Computed properties of MgCuO2 (Pm)

This crystal was modelled from MgZnO2 (Pm; itself made from ZnO by substitution) by replacing Zn by Cu.

We optimised the atoms and lattice with plane-wave PBE in VASP, keeping the symmetry. We then ran r2SCAN (VASP) on the result. For comparison we relaxed it with the machine-learned potential SevenNet-0.

Computing times, on virtual CPUs of a shared server
Method | k-points | One run
PBE (VASP) | 5×9×3 | 6.6 min on 8 CPUs
r2SCAN (VASP) | 5×9×3 | 16 min on 16 CPUs
SevenNet-0 | n/a | under 1 s on 1 CPU
One run is the wall time to compute the 16-atom cell from scratch, at fixed geometry with those k-points, plus any analysis of its bands, orbitals and charges, which differs between methods.

The density of states is a broadened average over interpolated bands, and can be 20% or more from the value at the Fermi level itself. PBE often misses the gap of magnetic compounds like this one. The spins were started parallel, and another order may lie lower.

Formation energy (eV/atom): PBE gives −1.479, SevenNet-0 gives −1.491
Spin moment per atom (μB): PBE gives 0.17, r2SCAN gives 0.25
Volume per atom (Å³): PBE gives 12.41, SevenNet-0 gives 12.58
Bulk modulus (GPa): SevenNet-0 gives 99
Density of states within 0.4 eV of E_F (states/eV per atom): PBE gives 0.63, r2SCAN gives 0.47

It has no band gap in PBE, and the states at the Fermi level are mainly Cu d and O p.

At 0 K, SevenNet-0 finds no imaginary vibration in a supercell of 64 atoms.

The crystal is monoclinic (Pm). Its primitive cell in POSCAR format:
MgCuO2
1.0
5.2859 0 0.0398
0 3.2977 0
0.0811 0 11.3942
O Mg Cu
8 4 4
Direct
0.7993 0.5 0.5839
0.1891 0.5 0.9158
0.2971 0 0.6649
0.6938 0 0.8334
0.7999 0.5 0.0853
0.2103 0.5 0.416
0.2997 0 0.1639
0.7087 0 0.3378
0.8038 0.5 0.9088
0.6856 0 0.6598
0.8231 0.5 0.4113
0.1826 0.5 0.0917
0.1976 0.5 0.5884
0.3012 0 0.839
0.6871 0 0.1632
0.321 0 0.337